Crystal record: Y3Ni4As4 (Immm)

The starting structure is a calculated one from the Alexandria database (agm003380458).

The geometry is from r2SCAN (our DFT code, 500 eV cutoff) under symmetry constraints. Single-point runs followed with the hybrid HSE06 (our DFT code). Values from PBEsol (our DFT code) and the machine-learned potential PET-OMat-S follow a separate relaxation.

Computing times, on virtual CPUs of a shared AMD EPYC server
Method | k-points | One run
r2SCAN (our DFT code) | 8×8×8 | 2.8 min on 1 CPU
r2SCAN (VASP) | 8×8×8 | not given
PBEsol (our DFT code) | 8×8×8 | 2 min on 1 CPU
MN12-L (VASP) | 8×8×8 | not given
r2SCAN+rVV10 (our DFT code) | 8×8×8 | 54 s on 2 CPUs
HSE06 (our DFT code) | 8×8×8 | 69 s on 16 CPUs
HSEsol (our DFT code) | 8×8×8 | 74 s on 16 CPUs
PET-OMat-S | n/a | under 1 s on 1 CPU
PBEsol+DMFT (w2dynamics) | 10×10×10 | not given
One run is the wall time to compute the 11-atom cell from scratch, at fixed geometry with those k-points, plus any analysis of its bands, orbitals and charges, which differs between methods. DMFT's k-points and times are for primitive cells, which can have fewer atoms, and one run covers its bands and all the iterations of its loop.

The properties listed below are for a state with no moment on Ni. HSE06 tends to make a metal's bands too wide and its moments too large, so a GGA is often nearer to measurement. The density of states is a broadened average over interpolated bands, and can be 20% or more from the value at the Fermi level itself.

Orthorhombic, Immm (No. 71), with a = 3.951 Å, b = 4.012 Å, c = 23.700 Å
Ni 4i (0, 0, 0.2511), 4j (1/2, 0, 0.0964)
As 4i (0, 0, 0.4452), 4j (1/2, 0, 0.1941)
Y 2a (0, 0, 0), 4j (0, 1/2, 0.1511)

Property | r2SCAN | HSE06 | PBEsol | PET-OMat-S
Formation energy (eV/atom) | −1.041 | n/a | −1.002 | −0.940
Volume per atom (Å³) | 17.08 | n/a | 16.66 | 17.32
Bulk modulus (GPa) | n/a | n/a | 126 | 108
Density of states within 0.4 eV of E_F (states/eV per atom) | 0.50 | 0.33 | 0.53 | n/a
Shear modulus (GPa) | n/a | n/a | 67 | 53
Debye temperature from elasticity (K) | n/a | n/a | 393 | 354
Highest phonon at Γ (cm⁻¹) | n/a | n/a | 346 | 327

It has no band gap in r2SCAN, and the states at the Fermi level are mainly Ni d and Y d. It has none in HSE06 or HSEsol either. Dynamical mean-field theory (PBEsol+DMFT in w2dynamics; U = 8.5 eV and J = 0.93 eV on Ni d; a static U of 2 eV on As p) describes the paramagnet at 600 K. Such results depend on U and J, and some true Mott insulators stay metals. The paramagnet is a Fermi liquid. It has a mass enhancement of 1.2 and no large unscreened d moment.

At 0 K, PBEsol finds no imaginary vibration at the zone centre.